Relaxed structures: InGaAl2N4

One point defect at a time was put into InGaAl2N4: Al vacancy (site 1 of 2); In vacancy; Ga-on-In antisite. The perfect cell has 32 atoms. Its lattice was held, and the atoms relaxed.

InGaAl2N4 (I-4), relaxed in PBEsol (CP2K):
{"group": "I-4", "cell": {"a": 4.588, "c": 9.098}, "sites": [["Al", "2a", 0, 0, 0], ["Al", "2d", 0, 0.5, 0.75], ["Ga", "2b", 0, 0, 0.5], ["In", "2c", 0, 0.5, 0.25], ["N", "8g", 0.2198, 0.2674, 0.8824]]}

A neutral Al vacancy (site 1 of 2) in InGaAl2N4 (I-4), 32-atom cell, spin-polarized, relaxed in PBE (VASP):
{"group": "I-4", "cell": {"a": 6.514, "c": 18.253}, "sites": [["Al", "2a", 0, 0, 0], ["Al", "2b", 0, 0, 0.5], ["Al", "2d", 0, 0.5, 0.75], ["Al", "8g", 0.2444, 0.2502, 0.6234], ["Ga", "8g", 0.2444, 0.7488, 0.6239], ["In", "4e", 0, 0, 0.2511], ["In", "4f", 0, 0.5, 0.0036], ["N", "8g", 0.005, 0.248, 0.1742], ["N", "8g", 0.0064, 0.7777, 0.4337], ["N", "8g", 0.0076, 0.2746, 0.684], ["N", "8g", 0.0079, 0.7693, 0.9361]]}

A neutral In vacancy in InGaAl2N4 (I-4), 32-atom cell, spin-polarized, relaxed in PBE (VASP):
{"group": "I-4", "cell": {"a": 6.514, "c": 18.253}, "sites": [["Al", "4e", 0, 0, 0.2433], ["Al", "4f", 0, 0.5, 0.5026], ["Al", "8g", 0.2438, 0.251, 0.3761], ["Ga", "8g", 0.2465, 0.7498, 0.3756], ["In", "2a", 0, 0, 0], ["In", "2b", 0, 0, 0.5], ["In", "2c", 0, 0.5, 0.25], ["N", "8g", 0.0053, 0.8142, 0.6782], ["N", "8g", 0.006, 0.2777, 0.4368], ["N", "8g", 0.0074, 0.7695, 0.1822], ["N", "8g", 0.0077, 0.2735, 0.9319]]}

A neutral Ga-on-In antisite in InGaAl2N4 (I-4), 32-atom cell, relaxed in PBE (VASP):
{"group": "I-4", "cell": {"a": 6.514, "c": 18.253}, "sites": [["Al", "4e", 0, 0, 0.2491], ["Al", "4f", 0, 0.5, 0.002], ["Al", "8g", 0.2468, 0.2524, 0.8735], ["Ga", "2d", 0, 0.5, 0.75], ["Ga", "8g", 0.2465, 0.7475, 0.8734], ["In", "2a", 0, 0, 0], ["In", "2b", 0, 0, 0.5], ["In", "2c", 0, 0.5, 0.25], ["N", "8g", 0.007, 0.774, 0.1838], ["N", "8g", 0.0071, 0.2709, 0.4317], ["N", "8g", 0.0071, 0.7585, 0.6891], ["N", "8g", 0.0075, 0.2757, 0.9346]]}

A neutral Ga-on-In antisite in InGaAl2N4 (I-4), 32-atom cell, relaxed in PBEsol (CP2K):
{"group": "I-4", "cell": {"a": 6.489, "c": 18.196}, "sites": [["Al", "4e", 0, 0, 0.2492], ["Al", "4f", 0, 0.5, 0.0022], ["Al", "8g", 0.2467, 0.2525, 0.8735], ["Ga", "2d", 0, 0.5, 0.75], ["Ga", "8g", 0.2462, 0.7468, 0.8734], ["In", "2a", 0, 0, 0], ["In", "2b", 0, 0, 0.5], ["In", "2c", 0, 0.5, 0.25], ["N", "8g", 0.006, 0.7738, 0.1836], ["N", "8g", 0.0061, 0.2703, 0.4315], ["N", "8g", 0.0065, 0.7577, 0.6892], ["N", "8g", 0.0067, 0.2756, 0.9345]]}
